Cubic TlPbI3 from first principles

This crystal was modelled from CsPbI3 (Pm-3m) by replacing Cs by Tl.

Method
PBE: plane-wave DFT (VASP), gave the structure
G0W0@PBE: many-body GW (ABINIT), at the PBE geometry
PET-MAD-S 1.6: machine-learned potential, relaxed for itself

Computing times, on virtual CPUs of a shared server
Method | k-points | One run
PBE (VASP) | 4×4×4 | not given
r2SCAN (GPAW) | 4×4×4 | 1.8 min on 2 CPUs
PBE0 (PySCF) | 2×2×2 | not given
G0W0@PBE (ABINIT) | 2×2×2 | not given
PET-MAD-S 1.6 | n/a | under 1 s on 1 CPU
One run is the wall time to compute the 5-atom cell from scratch, at fixed geometry with those k-points, plus any analysis of its bands, orbitals and charges, which differs between methods.

A machine-learned potential finds that this structure, once disturbed, distorts and gains at least 111 meV per atom. The G0W0@PBE gap is rough, as its k-mesh is coarse. Spin-orbit coupling is left out of the properties listed below, though the crystal holds I, Pb and Tl. The formation energy's elemental references include the I2 molecule.

Structure
The crystal is cubic (Pm-3m). Its primitive cell in POSCAR format:
TlPbI3
1.0
6.3457 0 0
0 6.3457 0
0 0 6.3457
I Tl Pb
3 1 1
Direct
0 0 0.5
0 0.5 0
0.5 0 0
0.5 0.5 0.5
0 0 0

Pb has 6 I at 3.17 Å.

Properties
Property | Method and value
Band gap (eV) | PBE gives 1.43, G0W0@PBE gives 2.06
Formation energy (eV/atom) | PBE gives −0.644, PET-MAD-S 1.6 gives −0.759
Volume per atom (Å³) | PBE gives 51.10, PET-MAD-S 1.6 gives 49.10
Bulk modulus (GPa) | PBE gives 15, PET-MAD-S 1.6 gives 17
Harmonic-mean electron mass (m_e) | PBE gives 0.173
Harmonic-mean hole mass (m_e) | PBE gives 0.14

In PBE the gap is direct; the valence edge is mainly I p and Pb s; the conduction edge is mainly Pb p. The hybrid PBE0 in the program PySCF disagrees on the band gap, giving 2.63 eV.

Stability
At 0 K, PBE finds it unstable, with imaginary vibration at the zone centre (down to 38i cm⁻¹).